Relaxed structures: InP

The outermost plane of P on both faces of a (110) film of InP was replaced by N, As or Sb. The film has 12 atoms in its cell. They relaxed, at the in-plane lattice that an earlier step gave it.

A (110) film of InP, about 13 Å thick, relaxed in PBE (VASP):
12
Lattice="5.947 0 0 0 4.2052 0 0 0 23.5128" pbc="T T F"
P 4.531 0 6.248
In 3.286 2.103 6.933
In 5.842 0 8.482
P 1.384 2.103 8.627
P 4.38 0 10.651
In 2.879 2.103 10.759
In 5.852 0 12.754
P 1.406 2.103 12.862
P 4.357 0 14.886
In 2.868 2.103 15.031
In 0.313 0 16.579
P 1.557 2.103 17.265

A (110) film of InP, about 13 Å thick, with N for the outermost P, relaxed in PBE (VASP):
12
Lattice="5.947 0 0 0 4.2052 0 0 0 23.9926" pbc="T T F"
N 4.342 0 7.164
In 3.553 2.103 7.308
In 5.84 0 8.722
P 1.386 2.103 8.751
P 4.354 0 10.914
In 2.826 2.103 10.959
In 5.8 0 13.034
P 1.381 2.103 13.078
P 4.359 0 15.241
In 2.866 2.103 15.27
In 0.58 0 16.684
N 1.369 2.103 16.829

A (110) film of InP, about 13 Å thick, with As for the outermost P, relaxed in PBE (VASP):
12
Lattice="5.947 0 0 0 4.2052 0 0 0 23.9926" pbc="T T F"
As 4.57 0 6.341
In 3.235 2.103 7.145
In 5.838 0 8.717
P 1.383 2.103 8.885
P 4.385 0 10.888
In 2.889 2.103 11.003
In 5.863 0 12.989
P 1.412 2.103 13.105
P 4.356 0 15.108
In 2.865 2.103 15.275
In 0.262 0 16.847
As 1.597 2.103 17.652

A (110) film of InP, about 13 Å thick, with Sb for the outermost P, relaxed in PBE (VASP):
12
Lattice="5.947 0 0 0 4.2052 0 0 0 23.9926" pbc="T T F"
Sb 4.628 0 6.089
In 3.136 2.103 7.099
In 5.839 0 8.704
P 1.384 2.103 8.919
P 4.401 0 10.881
In 2.913 2.103 11.015
In 5.887 0 12.978
P 1.428 2.103 13.112
P 4.357 0 15.073
In 2.865 2.103 15.288
In 0.162 0 16.894
Sb 1.654 2.103 17.904
